Relaxed structures: LiTiS2

In LiTiS2, every Li atom was replaced by K, Cu or Ag. Each began in the structure of LiTiS2, and the atoms and the lattice relaxed within its symmetry.

LiTiS2 (P-3m1), relaxed in RPBE (GPAW):
{"group": "P-3m1", "cell": {"a": 3.479, "c": 6.29}, "sites": [["Li", "1b", 0, 0, 0.5], ["S", "2d", "1/3", "2/3", 0.2349], ["Ti", "1a", 0, 0, 0]]}

LiTiS2 (P-3m1), relaxed in WC (SIESTA):
{"group": "P-3m1", "cell": {"a": 3.397, "c": 6.198}, "sites": [["Li", "1b", 0, 0, 0.5], ["S", "2d", "1/3", "2/3", 0.2373], ["Ti", "1a", 0, 0, 0]]}

KTiS2 (P-3m1), relaxed in RPBE (GPAW):
{"group": "P-3m1", "cell": {"a": 3.648, "c": 7.572}, "sites": [["K", "1b", 0, 0, 0.5], ["S", "2d", "1/3", "2/3", 0.1865], ["Ti", "1a", 0, 0, 0]]}

KTiS2 (P-3m1), relaxed in r2SCAN (our DFT code):
{"group": "P-3m1", "cell": {"a": 3.58, "c": 7.46}, "sites": [["K", "1b", 0, 0, 0.5], ["S", "2d", "1/3", "2/3", 0.1885], ["Ti", "1a", 0, 0, 0]]}

KTiS2 (P-3m1), relaxed in WC (SIESTA):
{"group": "P-3m1", "cell": {"a": 3.527, "c": 7.435}, "sites": [["K", "1b", 0, 0, 0.5], ["S", "2d", "1/3", "2/3", 0.1902], ["Ti", "1a", 0, 0, 0]]}

CuTiS2 (P-3m1), relaxed in PBEsol (our DFT code):
{"group": "P-3m1", "cell": {"a": 3.413, "c": 5.792}, "sites": [["Cu", "1b", 0, 0, 0.5], ["S", "2d", "1/3", "2/3", 0.2531], ["Ti", "1a", 0, 0, 0]]}

CuTiS2 (P-3m1), relaxed in RPBE (GPAW):
{"group": "P-3m1", "cell": {"a": 3.507, "c": 5.976}, "sites": [["Cu", "1b", 0, 0, 0.5], ["S", "2d", "1/3", "2/3", 0.2469], ["Ti", "1a", 0, 0, 0]]}

CuTiS2 (P-3m1), relaxed in r2SCAN (our DFT code):
{"group": "P-3m1", "cell": {"a": 3.458, "c": 5.872}, "sites": [["Cu", "1b", 0, 0, 0.5], ["S", "2d", "1/3", "2/3", 0.2496], ["Ti", "1a", 0, 0, 0]]}

CuTiS2 (P-3m1), relaxed in WC (SIESTA):
{"group": "P-3m1", "cell": {"a": 3.421, "c": 5.842}, "sites": [["Cu", "1b", 0, 0, 0.5], ["S", "2d", "1/3", "2/3", 0.2518], ["Ti", "1a", 0, 0, 0]]}

AgTiS2 (P-3m1), relaxed in PBEsol (our DFT code):
{"group": "P-3m1", "cell": {"a": 3.45, "c": 6.479}, "sites": [["Ag", "1b", 0, 0, 0.5], ["S", "2d", "1/3", "2/3", 0.2207], ["Ti", "1a", 0, 0, 0]]}

AgTiS2 (P-3m1), relaxed in RPBE (GPAW):
{"group": "P-3m1", "cell": {"a": 3.546, "c": 6.742}, "sites": [["Ag", "1b", 0, 0, 0.5], ["S", "2d", "1/3", "2/3", 0.2133], ["Ti", "1a", 0, 0, 0]]}

AgTiS2 (P-3m1), relaxed in r2SCAN (our DFT code):
{"group": "P-3m1", "cell": {"a": 3.501, "c": 6.599}, "sites": [["Ag", "1b", 0, 0, 0.5], ["S", "2d", "1/3", "2/3", 0.2164], ["Ti", "1a", 0, 0, 0]]}

AgTiS2 (P-3m1), relaxed in WC (SIESTA):
{"group": "P-3m1", "cell": {"a": 3.445, "c": 6.561}, "sites": [["Ag", "1b", 0, 0, 0.5], ["S", "2d", "1/3", "2/3", 0.2194], ["Ti", "1a", 0, 0, 0]]}
